Relaxed structures: BaSrZn2Sn2

In BaSrZn2Sn2, every Sr atom was replaced by Ca or La. Each began in the structure of BaSrZn2Sn2, and the atoms and the lattice relaxed within its symmetry.

BaSrZn2Sn2 (P-3m1), relaxed in LDA (GPAW):
{"group": "P-3m1", "cell": {"a": 4.546, "c": 9.257}, "sites": [["Ba", "1a", 0, 0, 0], ["Sn", "2d", "1/3", "2/3", 0.7388], ["Sr", "1b", 0, 0, 0.5], ["Zn", "2d", "1/3", "2/3", 0.2664]]}

BaSrZn2Sn2 (P-3m1), relaxed in vdW-DF3-opt2 (Quantum ESPRESSO):
{"group": "P-3m1", "cell": {"a": 4.661, "c": 9.31}, "sites": [["Ba", "1a", 0, 0, 0], ["Sn", "2d", "1/3", "2/3", 0.7397], ["Sr", "1b", 0, 0, 0.5], ["Zn", "2d", "1/3", "2/3", 0.2697]]}

BaSrZn2Sn2 (P-3m1), relaxed in HSE06 (our DFT code):
{"group": "P-3m1", "cell": {"a": 4.687, "c": 9.502}, "sites": [["Ba", "1a", 0, 0, 0], ["Sn", "2d", "1/3", "2/3", 0.7405], ["Sr", "1b", 0, 0, 0.5], ["Zn", "2d", "1/3", "2/3", 0.2666]]}

BaCaZn2Sn2 (P-3m1), relaxed in LDA (GPAW):
{"group": "P-3m1", "cell": {"a": 4.599, "c": 8.266}, "sites": [["Ba", "1a", 0, 0, 0], ["Ca", "1b", 0, 0, 0.5], ["Sn", "2d", "1/3", "2/3", 0.7206], ["Zn", "2d", "1/3", "2/3", 0.318]]}

BaCaZn2Sn2 (P-3m1), relaxed in vdW-DF3-opt2 (Quantum ESPRESSO):
{"group": "P-3m1", "cell": {"a": 4.691, "c": 8.466}, "sites": [["Ba", "1a", 0, 0, 0], ["Ca", "1b", 0, 0, 0.5], ["Sn", "2d", "1/3", "2/3", 0.7248], ["Zn", "2d", "1/3", "2/3", 0.3186]]}

BaCaZn2Sn2 (P-3m1), relaxed in HSE06 (our DFT code):
{"group": "P-3m1", "cell": {"a": 4.669, "c": 8.971}, "sites": [["Ba", "1a", 0, 0, 0], ["Ca", "1b", 0, 0, 0.5], ["Sn", "2d", "1/3", "2/3", 0.7291], ["Zn", "2d", "1/3", "2/3", 0.2965]]}

BaLaZn2Sn2 (P-3m1), relaxed in LDA (GPAW):
{"group": "P-3m1", "cell": {"a": 4.503, "c": 9.19}, "sites": [["Ba", "1a", 0, 0, 0], ["La", "1b", 0, 0, 0.5], ["Sn", "2d", "1/3", "2/3", 0.7345], ["Zn", "2d", "1/3", "2/3", 0.2983]]}

BaLaZn2Sn2 (P-3m1), relaxed in vdW-DF3-opt2 (Quantum ESPRESSO):
{"group": "P-3m1", "cell": {"a": 4.598, "c": 9.302}, "sites": [["Ba", "1a", 0, 0, 0], ["La", "1b", 0, 0, 0.5], ["Sn", "2d", "1/3", "2/3", 0.7376], ["Zn", "2d", "1/3", "2/3", 0.3023]]}

BaLaZn2Sn2 (P-3m1), relaxed in r2SCAN (our DFT code):
{"group": "P-3m1", "cell": {"a": 4.594, "c": 9.514}, "sites": [["Ba", "1a", 0, 0, 0], ["La", "1b", 0, 0, 0.5], ["Sn", "2d", "1/3", "2/3", 0.7355], ["Zn", "2d", "1/3", "2/3", 0.2959]]}

BaLaZn2Sn2 (P-3m1), relaxed in HSE06 (our DFT code):
{"group": "P-3m1", "cell": {"a": 4.639, "c": 9.366}, "sites": [["Ba", "1a", 0, 0, 0], ["La", "1b", 0, 0, 0.5], ["Sn", "2d", "1/3", "2/3", 0.7335], ["Zn", "2d", "1/3", "2/3", 0.2991]]}

BaLaZn2Sn2 (P-3m1), held on the lattice of BaSrZn2Sn2, relaxed in PBEsol (our DFT code):
{"group": "P-3m1", "cell": {"a": 4.621, "c": 9.305}, "sites": [["Ba", "1a", 0, 0, 0], ["La", "1b", 0, 0, 0.5], ["Sn", "2d", "1/3", "2/3", 0.7334], ["Zn", "2d", "1/3", "2/3", 0.303]]}

BaLaZn2Sn2 (P-3m1), held on the lattice of BaSrZn2Sn2, relaxed in LDA (GPAW):
{"group": "P-3m1", "cell": {"a": 4.546, "c": 9.257}, "sites": [["Ba", "1a", 0, 0, 0], ["La", "1b", 0, 0, 0.5], ["Sn", "2d", "1/3", "2/3", 0.7335], ["Zn", "2d", "1/3", "2/3", 0.3003]]}

BaLaZn2Sn2 (P-3m1), held on the lattice of BaSrZn2Sn2, relaxed in vdW-DF3-opt2 (Quantum ESPRESSO):
{"group": "P-3m1", "cell": {"a": 4.661, "c": 9.31}, "sites": [["Ba", "1a", 0, 0, 0], ["La", "1b", 0, 0, 0.5], ["Sn", "2d", "1/3", "2/3", 0.7364], ["Zn", "2d", "1/3", "2/3", 0.3054]]}

BaLaZn2Sn2 (P-3m1), held on the lattice of BaSrZn2Sn2, relaxed in r2SCAN (our DFT code):
{"group": "P-3m1", "cell": {"a": 4.653, "c": 9.564}, "sites": [["Ba", "1a", 0, 0, 0], ["La", "1b", 0, 0, 0.5], ["Sn", "2d", "1/3", "2/3", 0.7345], ["Zn", "2d", "1/3", "2/3", 0.298]]}

BaLaZn2Sn2 (P-3m1), held on the lattice of BaSrZn2Sn2, relaxed in HSE06 (our DFT code):
{"group": "P-3m1", "cell": {"a": 4.687, "c": 9.502}, "sites": [["Ba", "1a", 0, 0, 0], ["La", "1b", 0, 0, 0.5], ["Sn", "2d", "1/3", "2/3", 0.7323], ["Zn", "2d", "1/3", "2/3", 0.3011]]}
